BaAg2VSeS3 (P1)

BaAg2VSeS3 was modelled from BaAg2VS4 (I222) by replacing 25% of the S by Se in an ordered pattern.

Structure relaxed by PBEsol in the program GPAW. Also run on that structure: r2SCAN (VASP). Relaxed separately: the machine-learned potential SevenNet-l3i5.

Computing times, on virtual CPUs of a shared Intel Xeon server
Method | k-points | One run
PBEsol (GPAW) | 7×7×7 | 7 min on 8 CPUs
r2SCAN (VASP) | 7×7×7 | not given
HSE06 (VASP) | 4×4×4 | not given
SevenNet-l3i5 | n/a | under 1 s on 1 CPU
PBEsol+DMFT (w2dynamics) | 6×6×6 | not given
One run is the wall time to compute the 8-atom cell from scratch, at fixed geometry with those k-points, plus any analysis of its bands, orbitals and charges, which differs between methods. DMFT's k-points and times are for primitive cells, which can have fewer atoms, and one run covers its bands and all the iterations of its loop.

The formation energy's elemental references include the S8 molecule. The density of states is a broadened average over interpolated bands, and can be 20% or more from the value at the Fermi level itself. The spins were started parallel, and another order may lie lower.

The crystal is triclinic (P1). Its primitive cell in extended XYZ format, in Å:
8
Lattice="-3.3335 3.526 3.9915 3.2894 -3.5844 4.0073 3.2713 3.5277 -4.0424" pbc="T T T"
Se 1.213 2.225 -1.254
S 2.048 1.41 2.621
S 1.16 4.798 1.249
S 1.995 -1.417 5.296
V 3.061 0.017 4.013
Ag 0.205 -0.147 2.547
Ag -0.001 -0.014 5.432
Ba -0.066 3.448 3.965

Property | PBEsol | SevenNet-l3i5 | r2SCAN
Formation energy (eV/atom) | −0.835 | −0.874 | n/a
Spin moment per atom (μB) | 0.13 | n/a | 0.13
Volume per atom (Å³) | 23.13 | 25.52 | n/a
Bulk modulus (GPa) | n/a | 25 | n/a
Density of states within 0.4 eV of E_F (states/eV per atom) | 0.32 | n/a | 0.22

It has no band gap in PBEsol, and the states at the Fermi level are mainly V d. Dynamical mean-field theory (PBEsol+DMFT in w2dynamics; U = 4.9 eV and J = 0.64 eV on V d; a static U of 3 eV on S p and 3 eV on Se p) describes the paramagnet at 600 K. Such results depend on U and J, and some true Mott insulators stay metals. The paramagnet is a metal whose quasiparticles are damped, so its mass enhancement is rough. It has a mass enhancement of 2.3 and unscreened d moments of up to 1.3 μB.

At 0 K, SevenNet-l3i5 finds no imaginary vibration in a supercell of 64 atoms.